Relaxed structures from a DFT study of Ga on Sn's site in SnO2 (P42/mnm)

They can include metastable forms and reference structures, such as a clean host or a free molecule. Learned potentials proposed many of the starting structures, and made any amorphous part.

A periodic cell (GaO48Sn23, charge -1), relaxed in DD-RSH-CAM:
72
Lattice="9.5187 0 0 0 9.5187 0 0 0 9.6027" pbc="T T T"
O 3.836 0.911 1.599
O 8.611 0.909 1.563
Sn 2.348 2.349 1.58
Sn 7.165 2.349 1.588
O 0.906 3.833 1.599
O 5.681 3.829 1.597
O 3.832 5.687 1.596
O 8.606 5.681 1.6
Sn 2.349 7.166 1.589
Sn 7.164 7.165 1.579
O 0.906 8.609 1.562
O 5.676 8.603 1.6
O 1.461 1.459 3.205
O 6.221 1.453 3.198
O 3.289 3.294 3.189
O 8.056 3.298 3.199
Sn 4.755 4.757 3.187
Sn 9.516 4.757 3.196
O 1.456 6.217 3.198
O 6.224 6.221 3.188
O 3.294 8.061 3.199
O 8.052 8.057 3.204
Sn 4.756 9.517 3.196
Sn 9.516 9.517 3.158
O 3.845 0.923 4.797
O 8.602 0.916 4.797
Sn 2.381 2.382 4.799
Sn 7.144 2.37 4.798
O 0.917 3.842 4.798
O 5.673 3.835 4.798
O 3.839 5.679 4.798
O 8.596 5.674 4.798
Sn 2.369 7.145 4.797
Sn 7.132 7.133 4.798
O 0.911 8.599 4.798
O 5.668 8.593 4.798
O 1.462 1.458 6.392
O 6.221 1.453 6.397
O 3.289 3.295 6.408
O 8.056 3.299 6.397
Sn 4.756 4.757 6.409
Sn 9.516 4.757 6.4
O 1.456 6.217 6.396
O 6.224 6.22 6.407
O 3.292 8.062 6.397
O 8.051 8.057 6.391
Sn 4.756 9.517 6.4
Sn 9.516 9.517 6.436
O 3.837 0.912 7.997
O 8.61 0.91 8.031
Sn 7.164 2.349 8.007
Sn 2.349 2.35 8.015
O 0.907 3.833 7.997
O 5.681 3.828 7.999
O 3.831 5.686 7.999
O 8.607 5.683 7.996
Sn 2.348 7.166 8.007
Sn 7.165 7.166 8.016
O 0.902 8.606 8.033
O 5.677 8.603 7.997
Ga 9.517 0 9.598
O 1.438 1.435 9.598
O 6.199 1.466 9.599
O 3.288 3.294 9.6
O 8.043 3.32 9.599
Sn 4.757 4.758 9.599
Sn 9.516 4.758 9.599
O 1.469 6.197 9.6
O 6.224 6.221 9.599
O 3.314 8.049 9.599
O 8.075 8.08 9.6
Sn 4.756 9.517 9.599

A periodic cell (GaO48Sn23, net moment 1 μB), relaxed in DD-RSH-CAM:
72
Lattice="9.5187 0 0 0 9.5187 0 0 0 9.6027" pbc="T T T"
O 8.61 0.897 1.539
O 0.896 8.612 1.538
O 3.804 0.921 1.585
Sn 7.164 2.347 1.589
O 0.92 3.805 1.585
O 5.672 3.828 1.598
O 3.828 5.674 1.598
O 8.604 5.668 1.6
Sn 7.142 7.143 1.596
Sn 2.346 7.165 1.588
O 5.667 8.604 1.6
Sn 2.438 2.44 1.656
Sn 0.005 0.007 3.149
O 1.479 1.48 3.185
O 6.212 1.454 3.195
O 3.321 3.323 3.234
O 8.064 3.287 3.194
Sn 4.784 4.785 3.2
Sn 9.511 4.754 3.199
O 1.453 6.214 3.194
O 6.232 6.232 3.198
O 3.285 8.066 3.193
O 8.061 8.061 3.192
Sn 4.753 9.512 3.198
O 3.838 0.922 4.798
O 8.616 0.919 4.798
Sn 2.372 2.373 4.798
Sn 7.146 2.366 4.798
O 0.921 3.838 4.798
O 5.699 3.851 4.798
O 3.851 5.7 4.797
O 8.597 5.675 4.798
Sn 2.365 7.147 4.798
Sn 7.154 7.155 4.798
O 0.917 8.616 4.798
O 5.673 8.597 4.798
Sn 0.006 0.006 6.447
O 1.48 1.479 6.411
O 6.214 1.453 6.401
O 3.321 3.323 6.362
O 8.064 3.287 6.402
Sn 4.784 4.785 6.396
Sn 9.511 4.753 6.397
O 1.454 6.212 6.401
O 6.232 6.232 6.398
O 3.285 8.066 6.402
O 8.06 8.063 6.404
Sn 4.753 9.512 6.397
Sn 2.439 2.439 7.94
O 3.805 0.922 8.01
Sn 7.165 2.347 8.008
O 0.92 3.804 8.011
O 5.673 3.827 7.998
O 3.828 5.674 7.997
O 8.604 5.669 7.996
Sn 7.142 7.143 8
Sn 2.346 7.165 8.007
O 5.666 8.604 7.996
O 8.612 0.897 8.058
O 0.895 8.61 8.057
O 1.403 1.403 9.599
O 6.194 1.465 9.599
O 3.28 3.282 9.599
O 8.052 3.31 9.6
Sn 4.768 4.769 9.599
Sn 9.51 4.763 9.599
O 1.465 6.194 9.599
O 6.217 6.217 9.599
O 8.025 8.027 9.599
O 3.308 8.054 9.599
Ga 9.375 9.376 9.599
Sn 4.762 9.511 9.599
